Relaxed structures: SnGeSe4

Biaxial strain was applied to SnGeSe4 in the (100) plane. Positive strain is tensile. Indices refer to the conventional cell of the ordered crystal (C2/m). On the hexagonal axes of the simpler crystal in which Ge and Sn aren't told apart, (100) is of the type {0001}. The atoms and the rest of the lattice relaxed, so that the only stress is the imposed one.

SnGeSe4 (C2/m), relaxed in r2SCAN+D3(BJ) (our DFT code):
{"group": "C2/m", "cell": {"a": 13.878, "b": 3.717, "c": 6.442, "beta": 117.28}, "sites": [["Ge", "2a", 0, 0, 0], ["Se", "4i", 0.1231, 0.5, 0.2761], ["Se", "4i", 0.1249, 0, 0.8051], ["Sn", "2d", 0, 0.5, 0.5]]}

SnGeSe4 (C2/m), relaxed in rVV10 (our DFT code):
{"group": "C2/m", "cell": {"a": 13.554, "b": 3.848, "c": 6.645, "beta": 119.19}, "sites": [["Ge", "2a", 0, 0, 0], ["Se", "4i", 0.1322, 0.5, 0.2868], ["Se", "4i", 0.1328, 0, 0.8118], ["Sn", "2d", 0, 0.5, 0.5]]}

SnGeSe4 (C2/m), relaxed in LDA (VASP):
{"group": "C2/m", "cell": {"a": 13.147, "b": 3.718, "c": 6.426, "beta": 118.9}, "sites": [["Ge", "2a", 0, 0, 0], ["Se", "4i", 0.133, 0.5, 0.2853], ["Se", "4i", 0.1341, 0, 0.8144], ["Sn", "2d", 0, 0.5, 0.5]]}

SnGeSe4 (C2/m), relaxed in BEEF-vdW (VASP):
{"group": "C2/m", "cell": {"a": 14.875, "b": 3.79, "c": 6.567, "beta": 116.02}, "sites": [["Ge", "2a", 0, 0, 0], ["Se", "4i", 0.1154, 0.5, 0.2692], ["Se", "4i", 0.1176, 0, 0.7983], ["Sn", "2d", 0, 0.5, 0.5]]}

SnGeSe4 (C2/m), relaxed in optB88-vdW (CP2K):
{"group": "C2/m", "cell": {"a": 13.802, "b": 3.831, "c": 6.627, "beta": 118.26}, "sites": [["Ge", "2a", 0, 0, 0], ["Se", "4i", 0.1285, 0.5, 0.2818], ["Se", "4i", 0.1292, 0, 0.8086], ["Sn", "2d", 0, 0.5, 0.5]]}

SnGeSe4 (C2/m), -1.5% biaxial strain in the (100) plane, relaxed in r2SCAN+D3(BJ) (our DFT code):
{"group": "C2/m", "cell": {"a": 13.971, "b": 3.661, "c": 6.345, "beta": 116.68}, "sites": [["Ge", "2a", 0, 0, 0], ["Se", "4i", 0.1225, 0.5, 0.2757], ["Se", "4i", 0.1249, 0, 0.805], ["Sn", "2d", 0, 0.5, 0.5]]}

SnGeSe4 (C2/m), -1.5% biaxial strain in the (100) plane, relaxed in rVV10 (our DFT code):
{"group": "C2/m", "cell": {"a": 13.775, "b": 3.79, "c": 6.545, "beta": 117.9}, "sites": [["Ge", "2a", 0, 0, 0], ["Se", "4i", 0.1293, 0.5, 0.2826], ["Se", "4i", 0.1304, 0, 0.8096], ["Sn", "2d", 0, 0.5, 0.5]]}

SnGeSe4 (C2/m), -1.5% biaxial strain in the (100) plane, relaxed in LDA (VASP):
{"group": "C2/m", "cell": {"a": 13.396, "b": 3.662, "c": 6.329, "beta": 117.65}, "sites": [["Ge", "2a", 0, 0, 0], ["Se", "4i", 0.1299, 0.5, 0.2814], ["Se", "4i", 0.1315, 0, 0.8119], ["Sn", "2d", 0, 0.5, 0.5]]}

SnGeSe4 (C2/m), -1.5% biaxial strain in the (100) plane, relaxed in BEEF-vdW (VASP):
{"group": "C2/m", "cell": {"a": 14.978, "b": 3.734, "c": 6.469, "beta": 115.51}, "sites": [["Ge", "2a", 0, 0, 0], ["Se", "4i", 0.115, 0.5, 0.2691], ["Se", "4i", 0.1176, 0, 0.7983], ["Sn", "2d", 0, 0.5, 0.5]]}

SnGeSe4 (C2/m), -1.5% biaxial strain in the (100) plane, relaxed in optB88-vdW (CP2K):
{"group": "C2/m", "cell": {"a": 13.964, "b": 3.774, "c": 6.529, "beta": 117.52}, "sites": [["Ge", "2a", 0, 0, 0], ["Se", "4i", 0.1269, 0.5, 0.2804], ["Se", "4i", 0.1282, 0, 0.8079], ["Sn", "2d", 0, 0.5, 0.5]]}

SnGeSe4 (C2/m), -0.75% biaxial strain in the (100) plane, relaxed in r2SCAN+D3(BJ) (our DFT code):
{"group": "C2/m", "cell": {"a": 13.927, "b": 3.689, "c": 6.394, "beta": 116.98}, "sites": [["Ge", "2a", 0, 0, 0], ["Se", "4i", 0.1228, 0.5, 0.276], ["Se", "4i", 0.1248, 0, 0.805], ["Sn", "2d", 0, 0.5, 0.5]]}

SnGeSe4 (C2/m), -0.75% biaxial strain in the (100) plane, relaxed in rVV10 (our DFT code):
{"group": "C2/m", "cell": {"a": 13.64, "b": 3.819, "c": 6.595, "beta": 118.69}, "sites": [["Ge", "2a", 0, 0, 0], ["Se", "4i", 0.1312, 0.5, 0.2854], ["Se", "4i", 0.1321, 0, 0.8111], ["Sn", "2d", 0, 0.5, 0.5]]}

SnGeSe4 (C2/m), -0.75% biaxial strain in the (100) plane, relaxed in LDA (VASP):
{"group": "C2/m", "cell": {"a": 13.308, "b": 3.69, "c": 6.377, "beta": 117.99}, "sites": [["Ge", "2a", 0, 0, 0], ["Se", "4i", 0.1306, 0.5, 0.2819], ["Se", "4i", 0.1319, 0, 0.8121], ["Sn", "2d", 0, 0.5, 0.5]]}

SnGeSe4 (C2/m), -0.75% biaxial strain in the (100) plane, relaxed in BEEF-vdW (VASP):
{"group": "C2/m", "cell": {"a": 14.931, "b": 3.762, "c": 6.518, "beta": 115.77}, "sites": [["Ge", "2a", 0, 0, 0], ["Se", "4i", 0.1152, 0.5, 0.2692], ["Se", "4i", 0.1175, 0, 0.7982], ["Sn", "2d", 0, 0.5, 0.5]]}

SnGeSe4 (C2/m), -0.75% biaxial strain in the (100) plane, relaxed in optB88-vdW (CP2K):
{"group": "C2/m", "cell": {"a": 13.885, "b": 3.803, "c": 6.579, "beta": 117.86}, "sites": [["Ge", "2a", 0, 0, 0], ["Se", "4i", 0.1276, 0.5, 0.2809], ["Se", "4i", 0.1286, 0, 0.8082], ["Sn", "2d", 0, 0.5, 0.5]]}

SnGeSe4 (C2/m), +0.75% biaxial strain in the (100) plane, relaxed in r2SCAN+D3(BJ) (our DFT code):
{"group": "C2/m", "cell": {"a": 13.826, "b": 3.745, "c": 6.49, "beta": 117.61}, "sites": [["Ge", "2a", 0, 0, 0], ["Se", "4i", 0.1234, 0.5, 0.2765], ["Se", "4i", 0.1249, 0, 0.8053], ["Sn", "2d", 0, 0.5, 0.5]]}

SnGeSe4 (C2/m), +0.75% biaxial strain in the (100) plane, relaxed in rVV10 (our DFT code):
{"group": "C2/m", "cell": {"a": 13.469, "b": 3.876, "c": 6.695, "beta": 119.57}, "sites": [["Ge", "2a", 0, 0, 0], ["Se", "4i", 0.1331, 0.5, 0.2875], ["Se", "4i", 0.1333, 0, 0.8121], ["Sn", "2d", 0, 0.5, 0.5]]}

SnGeSe4 (C2/m), +0.75% biaxial strain in the (100) plane, relaxed in LDA (VASP):
{"group": "C2/m", "cell": {"a": 13.069, "b": 3.746, "c": 6.474, "beta": 119.42}, "sites": [["Ge", "2a", 0, 0, 0], ["Se", "4i", 0.1339, 0.5, 0.2865], ["Se", "4i", 0.1347, 0, 0.815], ["Sn", "2d", 0, 0.5, 0.5]]}

SnGeSe4 (C2/m), +0.75% biaxial strain in the (100) plane, relaxed in BEEF-vdW (VASP):
{"group": "C2/m", "cell": {"a": 14.804, "b": 3.819, "c": 6.617, "beta": 116.27}, "sites": [["Ge", "2a", 0, 0, 0], ["Se", "4i", 0.1158, 0.5, 0.2692], ["Se", "4i", 0.1177, 0, 0.7979], ["Sn", "2d", 0, 0.5, 0.5]]}

SnGeSe4 (C2/m), +0.75% biaxial strain in the (100) plane, relaxed in optB88-vdW (CP2K):
{"group": "C2/m", "cell": {"a": 13.711, "b": 3.861, "c": 6.678, "beta": 118.71}, "sites": [["Ge", "2a", 0, 0, 0], ["Se", "4i", 0.1294, 0.5, 0.2828], ["Se", "4i", 0.1298, 0, 0.8092], ["Sn", "2d", 0, 0.5, 0.5]]}

SnGeSe4 (C2/m), +1.5% biaxial strain in the (100) plane, relaxed in r2SCAN+D3(BJ) (our DFT code):
{"group": "C2/m", "cell": {"a": 13.763, "b": 3.772, "c": 6.538, "beta": 117.9}, "sites": [["Ge", "2a", 0, 0, 0], ["Se", "4i", 0.1238, 0.5, 0.2765], ["Se", "4i", 0.125, 0, 0.8052], ["Sn", "2d", 0, 0.5, 0.5]]}

SnGeSe4 (C2/m), +1.5% biaxial strain in the (100) plane, relaxed in rVV10 (our DFT code):
{"group": "C2/m", "cell": {"a": 13.363, "b": 3.905, "c": 6.745, "beta": 120.23}, "sites": [["Ge", "2a", 0, 0, 0], ["Se", "4i", 0.1345, 0, 0.8132], ["Se", "4i", 0.1346, 0.5, 0.2894], ["Sn", "2d", 0, 0.5, 0.5]]}

SnGeSe4 (C2/m), +1.5% biaxial strain in the (100) plane, relaxed in LDA (VASP):
{"group": "C2/m", "cell": {"a": 12.95, "b": 3.774, "c": 6.522, "beta": 120.11}, "sites": [["Ge", "2a", 0, 0, 0], ["Se", "4i", 0.1356, 0.5, 0.2885], ["Se", "4i", 0.1359, 0, 0.8162], ["Sn", "2d", 0, 0.5, 0.5]]}

SnGeSe4 (C2/m), +1.5% biaxial strain in the (100) plane, relaxed in BEEF-vdW (VASP):
{"group": "C2/m", "cell": {"a": 14.724, "b": 3.847, "c": 6.666, "beta": 116.56}, "sites": [["Ge", "2a", 0, 0, 0], ["Se", "4i", 0.1162, 0.5, 0.2696], ["Se", "4i", 0.118, 0, 0.7979], ["Sn", "2d", 0, 0.5, 0.5]]}

SnGeSe4 (C2/m), +1.5% biaxial strain in the (100) plane, relaxed in optB88-vdW (CP2K):
{"group": "C2/m", "cell": {"a": 13.562, "b": 3.889, "c": 6.728, "beta": 119.6}, "sites": [["Ge", "2a", 0, 0, 0], ["Se", "4i", 0.1317, 0.5, 0.2863], ["Se", "4i", 0.1318, 0, 0.8111], ["Sn", "2d", 0, 0.5, 0.5]]}

SnGeSe4 (C2/m), +1.5% biaxial strain in the (100) plane, other dimensions held, relaxed in r2SCAN+D3(BJ) (our DFT code):
{"group": "C2/m", "cell": {"a": 13.92, "b": 3.772, "c": 6.539, "beta": 117.61}, "sites": [["Ge", "2a", 0, 0, 0], ["Se", "4i", 0.1221, 0.5, 0.2751], ["Se", "4i", 0.1236, 0, 0.8039], ["Sn", "2d", 0, 0.5, 0.5]]}

SnGeSe4 (C2/m), +1.5% biaxial strain in the (100) plane, other dimensions held, relaxed in rVV10 (our DFT code):
{"group": "C2/m", "cell": {"a": 13.602, "b": 3.905, "c": 6.745, "beta": 119.55}, "sites": [["Ge", "2a", 0, 0, 0], ["Se", "4i", 0.1315, 0.5, 0.2862], ["Se", "4i", 0.1318, 0, 0.8106], ["Sn", "2d", 0, 0.5, 0.5]]}

SnGeSe4 (C2/m), +1.5% biaxial strain in the (100) plane, other dimensions held, relaxed in LDA (VASP):
{"group": "C2/m", "cell": {"a": 13.192, "b": 3.774, "c": 6.522, "beta": 119.21}, "sites": [["Ge", "2a", 0, 0, 0], ["Se", "4i", 0.1319, 0.5, 0.2842], ["Se", "4i", 0.1328, 0, 0.8127], ["Sn", "2d", 0, 0.5, 0.5]]}

SnGeSe4 (C2/m), +1.5% biaxial strain in the (100) plane, other dimensions held, relaxed in BEEF-vdW (VASP):
{"group": "C2/m", "cell": {"a": 14.916, "b": 3.847, "c": 6.666, "beta": 116.38}, "sites": [["Ge", "2a", 0, 0, 0], ["Se", "4i", 0.1146, 0.5, 0.2685], ["Se", "4i", 0.1164, 0, 0.7969], ["Sn", "2d", 0, 0.5, 0.5]]}

SnGeSe4 (C2/m), +1.5% biaxial strain in the (100) plane, other dimensions held, relaxed in optB88-vdW (CP2K):
{"group": "C2/m", "cell": {"a": 13.846, "b": 3.889, "c": 6.728, "beta": 118.65}, "sites": [["Ge", "2a", 0, 0, 0], ["Se", "4i", 0.1278, 0.5, 0.2812], ["Se", "4i", 0.1282, 0, 0.8076], ["Sn", "2d", 0, 0.5, 0.5]]}
